Relaxed structures: Co2B

In Co2B, one Co atom in 16 was replaced by Na or Ta. All runs used one cell of 24 atoms, in which the atoms and the lattice relaxed.

Na substituting for Co in Co2B (I4/mcm), 1 in 16, spin-polarized, relaxed in r2SCAN:
{"group": "Imm2", "cell": {"a": 7.111, "b": 8.527, "c": 6.986}, "sites": [["B", "8e", 0.2359, 0.1399, 0.7462], ["B", "8e", 0.2496, 0.1222, 0.2456], ["Co", "2a", 0, 0, 0.3335], ["Co", "2a", 0, 0, 0.6701], ["Co", "2b", 0, 0.5, 0.6912], ["Co", "4c", 0.1624, 0, 0.9987], ["Co", "4c", 0.1729, 0.5, 0.0086], ["Co", "4d", 0, 0.2469, 0.1645], ["Co", "4d", 0, 0.2533, 0.8329], ["Co", "8e", 0.1685, 0.2488, 0.4942], ["Na", "2b", 0, 0.5, 0.352]]}

Na substituting for Co in Co2B (I4/mcm), 1 in 16, spin-polarized, relaxed in PBEsol:
{"group": "Imm2", "cell": {"a": 7.055, "b": 8.448, "c": 6.938}, "sites": [["B", "8e", 0.237, 0.144, 0.7455], ["B", "8e", 0.249, 0.3725, 0.7463], ["Co", "2a", 0, 0, 0.3321], ["Co", "2a", 0, 0, 0.6709], ["Co", "2b", 0, 0.5, 0.6902], ["Co", "4c", 0.1638, 0, 0.9986], ["Co", "4c", 0.173, 0.5, 0.0076], ["Co", "4d", 0, 0.2475, 0.1633], ["Co", "4d", 0, 0.2521, 0.8356], ["Co", "8e", 0.1662, 0.2486, 0.495], ["Na", "2b", 0, 0.5, 0.3495]]}

Na substituting for Co in Co2B (I4/mcm), 1 in 16, spin-polarized, relaxed in r2SCAN+rVV10:
{"group": "Imm2", "cell": {"a": 7.096, "b": 8.501, "c": 6.97}, "sites": [["B", "8e", 0.2361, 0.1389, 0.7463], ["B", "8e", 0.2497, 0.1224, 0.2457], ["Co", "2a", 0, 0, 0.3335], ["Co", "2a", 0, 0, 0.6696], ["Co", "2b", 0, 0.5, 0.6906], ["Co", "4c", 0.1622, 0, 0.9987], ["Co", "4c", 0.1724, 0.5, 0.0083], ["Co", "4d", 0, 0.247, 0.1644], ["Co", "4d", 0, 0.2532, 0.833], ["Co", "8e", 0.1683, 0.2489, 0.4943], ["Na", "2b", 0, 0.5, 0.3523]]}

Ta substituting for Co in Co2B (I4/mcm), 1 in 16, spin-polarized, relaxed in r2SCAN:
{"group": "Imm2", "cell": {"a": 7.153, "b": 8.532, "c": 7.001}, "sites": [["B", "8e", 0.2381, 0.1454, 0.7465], ["B", "8e", 0.2479, 0.1238, 0.2489], ["Co", "2a", 0, 0, 0.3322], ["Co", "2a", 0, 0, 0.6705], ["Co", "2b", 0, 0.5, 0.681], ["Co", "4c", 0.1665, 0, 0.9993], ["Co", "4c", 0.1741, 0.5, 0.0059], ["Co", "4d", 0, 0.2451, 0.166], ["Co", "4d", 0, 0.253, 0.8314], ["Co", "8e", 0.1637, 0.2512, 0.498], ["Ta", "2b", 0, 0.5, 0.338]]}

Ta substituting for Co in Co2B (I4/mcm), 1 in 16, spin-polarized, relaxed in PBEsol:
{"group": "Imm2", "cell": {"a": 7.065, "b": 8.478, "c": 6.972}, "sites": [["B", "8e", 0.2357, 0.1473, 0.746], ["B", "8e", 0.2493, 0.127, 0.2482], ["Co", "2a", 0, 0, 0.3311], ["Co", "2a", 0, 0, 0.6699], ["Co", "2b", 0, 0.5, 0.6832], ["Co", "4c", 0.1694, 0, 0.9969], ["Co", "4c", 0.1721, 0.5, 0.0093], ["Co", "4d", 0, 0.2481, 0.1643], ["Co", "4d", 0, 0.2525, 0.837], ["Co", "8e", 0.1654, 0.2484, 0.4955], ["Ta", "2b", 0, 0.5, 0.342]]}

Ta substituting for Co in Co2B (I4/mcm), 1 in 16, spin-polarized, relaxed in r2SCAN+rVV10:
{"group": "Imm2", "cell": {"a": 7.139, "b": 8.505, "c": 6.987}, "sites": [["B", "8e", 0.2378, 0.1449, 0.7464], ["B", "8e", 0.248, 0.1238, 0.2489], ["Co", "2a", 0, 0, 0.3323], ["Co", "2a", 0, 0, 0.67], ["Co", "2b", 0, 0.5, 0.681], ["Co", "4c", 0.1662, 0, 0.9991], ["Co", "4c", 0.1737, 0.5, 0.006], ["Co", "4d", 0, 0.2453, 0.1657], ["Co", "4d", 0, 0.253, 0.8318], ["Co", "8e", 0.1635, 0.2511, 0.4979], ["Ta", "2b", 0, 0.5, 0.3385]]}

Ta substituting for Co in Co2B (I4/mcm), 1 in 16, spin-polarized, relaxed in HSE06 (doubtful):
{"group": "Imm2", "cell": {"a": 7.291, "b": 8.47, "c": 7.164}, "sites": [["B", "8e", 0.2461, 0.3829, 0.7492], ["B", "8e", 0.2477, 0.1522, 0.7495], ["Co", "2a", 0, 0, 0.3283], ["Co", "2a", 0, 0, 0.6735], ["Co", "2b", 0, 0.5, 0.6714], ["Co", "4c", 0.1676, 0.5, 0.0062], ["Co", "4c", 0.1696, 0, 0.9942], ["Co", "4d", 0, 0.2413, 0.1689], ["Co", "4d", 0, 0.2543, 0.8318], ["Co", "8e", 0.1633, 0.248, 0.4981], ["Ta", "2b", 0, 0.5, 0.3374]]}
